Relaxed structures: LaRu2GeSi

In LaRu2GeSi, every La atom was replaced by Sc, Y, Gd or Lu. Each began in the structure of LaRu2GeSi, and the atoms and the lattice relaxed within its symmetry.

LaRu2GeSi (I4mm), relaxed in PBEsol (VASP):
{"group": "I4mm", "cell": {"a": 4.231, "c": 9.956}, "sites": [["Ge", "2a", 0, 0, 0.632], ["La", "2a", 0, 0, 0.0005], ["Ru", "4b", 0, 0.5, 0.2547], ["Si", "2a", 0, 0, 0.3602]]}

ScRu2GeSi (I4mm), relaxed in r2SCAN (VASP):
{"group": "I4mm", "cell": {"a": 4.151, "c": 9.433}, "sites": [["Ge", "2a", 0, 0, 0.6246], ["Ru", "4b", 0, 0.5, 0.256], ["Sc", "2a", 0, 0, 0.9977], ["Si", "2a", 0, 0, 0.3677]]}

YRu2GeSi (I4mm), relaxed in PBEsol (VASP):
{"group": "I4mm", "cell": {"a": 4.167, "c": 9.653}, "sites": [["Ge", "2a", 0, 0, 0.6259], ["Ru", "4b", 0, 0.5, 0.255], ["Si", "2a", 0, 0, 0.3656], ["Y", "2a", 0, 0, 0.0005]]}

GdRu2GeSi (I4mm), spin-polarized, relaxed in r2SCAN (VASP):
{"group": "I4mm", "cell": {"a": 4.209, "c": 9.741}, "sites": [["Gd", "2a", 0, 0, 0.0002], ["Ge", "2a", 0, 0, 0.6283], ["Ru", "4b", 0, 0.5, 0.2551], ["Si", "2a", 0, 0, 0.3634]]}

LuRu2GeSi (I4mm), relaxed in r2SCAN (VASP):
{"group": "I4mm", "cell": {"a": 4.177, "c": 9.564}, "sites": [["Ge", "2a", 0, 0, 0.6255], ["Lu", "2a", 0, 0, 0.9995], ["Ru", "4b", 0, 0.5, 0.2554], ["Si", "2a", 0, 0, 0.3661]]}

LuRu2GeSi (I4mm), held on the lattice of LaRu2GeSi, relaxed in PBEsol (VASP):
{"group": "I4mm", "cell": {"a": 4.231, "c": 9.957}, "sites": [["Ge", "2a", 0, 0, 0.629], ["Lu", "2a", 0, 0, 0.9958], ["Ru", "4b", 0, 0.5, 0.2564], ["Si", "2a", 0, 0, 0.3645]]}

LuRu2GeSi (I4mm), held on the lattice of LaRu2GeSi, relaxed in r2SCAN (VASP):
{"group": "I4mm", "cell": {"a": 4.266, "c": 10.066}, "sites": [["Ge", "2a", 0, 0, 0.6317], ["Lu", "2a", 0, 0, 0.9939], ["Ru", "4b", 0, 0.5, 0.2569], ["Si", "2a", 0, 0, 0.3626]]}
